Monoclinic LaBiO2Se from first principles

The starting structure is a calculated one from the Alexandria database (agm005010023).

Our DFT code relaxed the cell in r2SCAN, with our DFT code's soft PAW datasets, plane waves to 500 eV, Gaussian smearing of 0.02 eV. That geometry also served for the hybrid HSE06 (VASP). A copy was also relaxed with PBEsol (our DFT code) and the machine-learned potential MACE-MPA-0.

Computing times, on virtual CPUs of a shared AMD EPYC server
Method | k-points | One run
r2SCAN (our DFT code) | 4×6×3 | 65 s on 1 CPU
PBEsol (our DFT code) | 4×6×3 | 37 s on 1 CPU
r2SCAN+D3(BJ) (our DFT code) | 4×6×3 | 37 s on 1 CPU
MN12-L (VASP) | 4×6×3 | not given
HSE06 (VASP) | 2×3×2 | not given
DD-r2SCANH (VASP) | 2×3×2 | not given
MACE-MPA-0 | n/a | under 1 s on 1 CPU
One run is the wall time to compute the 10-atom cell from scratch, at fixed geometry with those k-points, plus any analysis of its bands, orbitals and charges, which differs between methods. One run of DD-r2SCANH (VASP) leaves out the run for its permittivity.

Spin-orbit coupling is left out of the properties listed below, though the crystal holds Bi.

data_LaBiO2Se
_symmetry_space_group_name_H-M 'P21/m'
_symmetry_Int_Tables_number 11
_cell_length_a 6.845
_cell_length_b 4.105
_cell_length_c 7.879
_cell_angle_alpha 90
_cell_angle_beta 106.61
_cell_angle_gamma 90
loop_
_atom_site_label
_atom_site_fract_x
_atom_site_fract_y
_atom_site_fract_z
O1 0.0071 0.75 0.6342
O2 0.0213 0.25 0.8893
Se1 0.4426 0.25 0.2472
La1 0.1892 0.75 0.4152
Bi1 0.8134 0.25 0.0693

La has 4 O at 2.40 to 2.42 and 3 Se at 3.10 to 3.21 Å; Bi has 4 O at 2.28 to 2.32 Å.

Property | r2SCAN | HSE06 | PBEsol | MACE-MPA-0
Band gap (eV) | 2.64 | 3.13 | 2.24 | n/a
Formation energy (eV/atom) | −2.196 | n/a | −2.045 | −2.137
Volume per atom (Å³) | 21.22 | n/a | 20.66 | 21.45
Mean static permittivity | 28.6 | n/a | 28.9 | n/a
Bulk modulus (GPa) | n/a | n/a | 80 | 70
Harmonic-mean electron mass (m_e) | 0.828 | n/a | n/a | n/a

In r2SCAN the gap is indirect.

At 0 K, r2SCAN finds no imaginary vibration at the zone centre.